Computed properties of RbNa3Li4O4 (Pm)

This crystal was modelled from RbLiO (Pnma) by replacing 75% of the Rb by Na in an ordered pattern.

Method
The geometry is from PBEsol (VASP, 520 eV cutoff) under symmetry constraints. Values from the machine-learned potential SevenNet-0 follow a separate relaxation.

Computing times, on virtual CPUs of a shared server
Method | k-points | One run
PBEsol (VASP) | 4×8×3 | 2 min on 1 CPU
SevenNet-0 | n/a | under 1 s on 1 CPU
One run is the wall time to compute the 12-atom cell from scratch, at fixed geometry with those k-points, plus any analysis of its bands, orbitals and charges, which differs between methods.

Structure
The crystal is monoclinic (Pm). Its primitive cell in fractional coordinates:
a, b, c = 5.873, 3.345, 7.492 Å; α, β, γ = 90°, 89.54°, 90°
Li 0.8349 0.75 0.5908
Li 0.641 0.25 0.9684
Li 0.4046 0.75 0.9612
Li 0.0871 0.25 0.4996
O 0.7677 0.25 0.4581
O 0.7265 0.75 0.8709
O 0.3317 0.25 0.045
O 0.1962 0.75 0.5812
Na 0.0354 0.25 0.8208
Na 0.4806 0.25 0.6659
Na 0.5025 0.75 0.3446
Rb 0.9917 0.75 0.1934

Stability
At 0 K, PBEsol finds no imaginary vibration at the zone centre.

Properties
Property | PBEsol | SevenNet-0
Band gap (eV) | 2.48 | n/a
Formation energy (eV/atom) | −1.462 | −1.429
Volume per atom (Å³) | 12.26 | 13.66
Mean static permittivity | 11.5 | n/a
Bulk modulus (GPa) | 32 | 25
Harmonic-mean electron mass (m_e) | 0.431 | n/a
Mean electronic permittivity | 3.17 | n/a
Shear modulus (GPa) | 22 | 17
Debye temperature from elasticity (K) | 404 | 363

In PBEsol the gap is direct; the valence edge is mainly O p; the conduction edge is mainly Na s and O s.